Relaxed structures: WMoTe4

One point defect at a time was put into WMoTe4: Mo vacancy; W vacancy; W interstitial. The perfect cell has 24 atoms. Its lattice was held, and the atoms relaxed.

A neutral Mo vacancy in WMoTe4 (P-6m2), 24-atom cell, relaxed in rVV10:
{"group": "P-6m2", "cell": {"a": 7.195, "c": 14.244}, "sites": [["Mo", "3j", 0.5062, 0.0125, 0], ["Te", "2g", 0, 0, 0.3712], ["Te", "2i", "2/3", "1/3", 0.1318], ["Te", "6n", 0.0002, 0.5001, 0.3714], ["Te", "6n", 0.1641, 0.3281, 0.1251], ["W", "1f", "2/3", "1/3", 0.5], ["W", "3k", 0.1665, 0.3331, 0.5]]}

A neutral W vacancy in WMoTe4 (P-6m2), 24-atom cell, relaxed in rVV10:
{"group": "P-6m2", "cell": {"a": 7.195, "c": 14.244}, "sites": [["Mo", "1c", "1/3", "2/3", 0], ["Mo", "3j", 0.3321, 0.166, 0], ["Te", "2g", 0, 0, 0.1289], ["Te", "2h", "1/3", "2/3", 0.3535], ["Te", "6n", 0.3384, 0.1692, 0.3806], ["Te", "6n", 0.5004, 0.0009, 0.1278], ["W", "3k", 0.0465, 0.5232, 0.5]]}

A neutral W interstitial in WMoTe4 (P-6m2), 24-atom cell, relaxed in rVV10:
{"group": "Amm2", "cell": {"a": 14.244, "b": 7.195, "c": 12.462}, "sites": [["Mo", "2a", 0, 0, 0.2012], ["Mo", "2a", 0, 0, 0.5007], ["Mo", "4d", 0, 0.207, 0.8934], ["Te", "4c", 0.1398, 0, 0.3466], ["Te", "4c", 0.1528, 0, 0.8375], ["Te", "4c", 0.3705, 0, 0.1733], ["Te", "4c", 0.3715, 0, 0.6718], ["Te", "8f", 0.1213, 0.2369, 0.0905], ["Te", "8f", 0.3727, 0.25, 0.4237], ["W", "2a", 0, 0, 0.704], ["W", "2b", 0.5, 0, 0.3387], ["W", "2b", 0.5, 0, 0.8385], ["W", "4e", 0.5, 0.2485, 0.0909]]}
